Relaxed structures: SiGeC2

Films of SiGeC2 with (110) faces were cut to different thicknesses. Each has the bulk's composition, and bare surfaces. Indices refer to the conventional cell of the ordered crystal (P4/mmm). On the cubic axes of the simpler crystal in which Si and Ge aren't told apart, (110) is of the type {100}. The in-plane lattice was held at the bulk's, and all atoms relaxed.

The (110) surface of SiGeC2 (P4/mmm), 4.2 Å film, relaxed in PBE (GPAW):
8
Lattice="4.2334 0 0 0 4.2372 0 0 0 15.1186" pbc="T T F"
Ge 2.117 0 6.429
C 0 0 6.493
C 2.117 2.119 6.509
Si 0 2.119 6.662
Si 0 0 8.457
C 2.117 0 8.61
C 0 2.119 8.626
Ge 2.117 2.119 8.689

The (110) surface of SiGeC2 (P4/mmm), 6.4 Å film, relaxed in PBE (GPAW):
12
Lattice="4.2334 0 0 0 4.2372 0 0 0 17.2371" pbc="T T F"
Ge 2.117 0 6.312
C 2.117 2.119 6.393
C 0 0 6.583
Si 0 2.119 6.663
Si 0 0 8.619
C 2.117 0 8.619
C 0 2.119 8.619
Ge 2.117 2.119 8.619
Si 0 2.119 10.574
C 0 0 10.654
C 2.117 2.119 10.844
Ge 2.117 0 10.925

The (110) surface of SiGeC2 (P4/mmm), 8.5 Å film, relaxed in PBE (GPAW):
16
Lattice="4.2334 0 0 0 4.2372 0 0 0 19.3557" pbc="T T F"
Ge 2.117 0 6.374
C 2.117 2.119 6.403
C 0 0 6.623
Si 0 2.119 6.678
C 2.117 0 8.635
Ge 2.117 2.119 8.574
Si 0 0 8.65
C 0 2.119 8.664
C 0 0 10.692
Si 0 2.119 10.706
C 2.117 2.119 10.721
Ge 2.117 0 10.782
Si 0 0 12.678
C 0 2.119 12.733
C 2.117 0 12.952
Ge 2.117 2.119 12.982
